Relaxed structures: Ga2PAs

Biaxial strain was applied to Ga2PAs in the (001) plane. Positive strain is tensile. The atoms and the rest of the lattice relaxed, so that the only stress is the imposed one.

Ga2PAs (P-4m2), relaxed in PBE+D3 (ABINIT) (doubtful):
{"group": "P-4m2", "cell": {"a": 3.951, "c": 5.532}, "sites": [["As", "1c", 0.5, 0.5, 0.5], ["Ga", "2g", 0, 0.5, 0.2393], ["P", "1a", 0, 0, 0]]}

Ga2PAs (P-4m2), -1% biaxial strain in the (001) plane, relaxed in r2SCAN (GPAW):
{"group": "P-4m2", "cell": {"a": 3.904, "c": 5.627}, "sites": [["As", "1c", 0.5, 0.5, 0.5], ["Ga", "2g", 0, 0.5, 0.2422], ["P", "1a", 0, 0, 0]]}

Ga2PAs (P-4m2), -2% biaxial strain in the (001) plane, relaxed in r2SCAN (GPAW):
{"group": "P-4m2", "cell": {"a": 3.865, "c": 5.676}, "sites": [["As", "1c", 0.5, 0.5, 0.5], ["Ga", "2g", 0, 0.5, 0.2422], ["P", "1a", 0, 0, 0]]}

Ga2PAs (P-4m2), -3% biaxial strain in the (001) plane, relaxed in PBEsol (Quantum ESPRESSO):
{"group": "P-4m2", "cell": {"a": 3.804, "c": 5.692}, "sites": [["As", "1c", 0.5, 0.5, 0.5], ["Ga", "2g", 0, 0.5, 0.2408], ["P", "1a", 0, 0, 0]]}

Ga2PAs (P-4m2), -3% biaxial strain in the (001) plane, relaxed in PBE+D3 (ABINIT) (doubtful):
{"group": "P-4m2", "cell": {"a": 3.833, "c": 5.68}, "sites": [["As", "1c", 0.5, 0.5, 0.5], ["Ga", "2g", 0, 0.5, 0.2396], ["P", "1a", 0, 0, 0]]}

Ga2PAs (P-4m2), -3% biaxial strain in the (001) plane, relaxed in r2SCAN (GPAW):
{"group": "P-4m2", "cell": {"a": 3.825, "c": 5.724}, "sites": [["As", "1c", 0.5, 0.5, 0.5], ["Ga", "2g", 0, 0.5, 0.2422], ["P", "1a", 0, 0, 0]]}

Ga2PAs (P-4m2), -3% biaxial strain in the (001) plane, relaxed in LDA (SIESTA):
{"group": "P-4m2", "cell": {"a": 3.79, "c": 5.672}, "sites": [["As", "1c", 0.5, 0.5, 0.5], ["Ga", "2g", 0, 0.5, 0.2411], ["P", "1a", 0, 0, 0]]}

Ga2PAs (P-4m2), -3% biaxial strain in the (001) plane, other dimensions held, relaxed in PBEsol (Quantum ESPRESSO):
{"group": "P-4m2", "cell": {"a": 3.804, "c": 5.549}, "sites": [["As", "1c", 0.5, 0.5, 0.5], ["Ga", "2g", 0, 0.5, 0.2406], ["P", "1a", 0, 0, 0]]}

Ga2PAs (P-4m2), -3% biaxial strain in the (001) plane, other dimensions held, relaxed in r2SCAN (GPAW):
{"group": "P-4m2", "cell": {"a": 3.825, "c": 5.578}, "sites": [["As", "1c", 0.5, 0.5, 0.5], ["Ga", "2g", 0, 0.5, 0.2421], ["P", "1a", 0, 0, 0]]}

Ga2PAs (P-4m2), -3% biaxial strain in the (001) plane, other dimensions held, relaxed in LDA (SIESTA):
{"group": "P-4m2", "cell": {"a": 3.79, "c": 5.527}, "sites": [["As", "1c", 0.5, 0.5, 0.5], ["Ga", "2g", 0, 0.5, 0.2408], ["P", "1a", 0, 0, 0]]}
